Ca2Zn4Al3Ga (C222)

Ca2Zn4Al3Ga was built from CaZn2Al2 (I4/mmm) by replacing 25% of the Al by Ga in an ordered pattern.

We optimised the atoms and lattice with plane-wave PBEsol, keeping the symmetry. For comparison we relaxed it with the machine-learned potential PET-OMAD-S and r2SCAN.

Computing times, on virtual CPUs of a shared AMD EPYC server
Method | k-points | One run
PBEsol | 8×7×8 | 82 s on 1 CPU
r2SCAN | 8×7×8 | 89 s on 1 CPU
PET-OMAD-S | n/a | under 1 s on 1 CPU
One run is the wall time to compute the 10-atom cell from scratch, at fixed geometry with those k-points, plus any analysis of its bands, orbitals and charges, which differs between methods.

The density of states is a broadened average over interpolated bands, and can be 20% or more from the value at the Fermi level itself.

The crystal is orthorhombic (C222). Its primitive cell in extended XYZ format, in Å:
10
Lattice="4.066 4.066 0 4.0657 -4.0657 0 -2.033 -2.033 -5.6177" pbc="T T T"
Ga 2.033 0 -2.809
Al 2.033 -4.066 -2.809
Al 0 -2.033 -2.809
Al 4.066 -2.033 -2.809
Ca 0.003 -0.003 0
Ca 4.063 0.003 0
Zn 2.035 2.03 -1.216
Zn 2.031 -2.03 -1.216
Zn 4.063 0.002 -4.401
Zn 0.003 -0.002 -4.401

At 0 K, PBEsol finds no imaginary vibration at the zone centre.

Property | PBEsol | PET-OMAD-S | r2SCAN
Formation energy (eV/atom) | −0.312 | −0.312 | −0.347
Volume per atom (Å³) | 18.57 | 18.54 | 18.88
Bulk modulus (GPa) | n/a | 63 | 68
Density of states within 0.4 eV of E_F (states/eV per atom) | 0.35 | n/a | 0.33
Shear modulus (GPa) | n/a | 38 | 42
Debye temperature from elasticity (K) | n/a | 366 | 385

It has no band gap in PBEsol.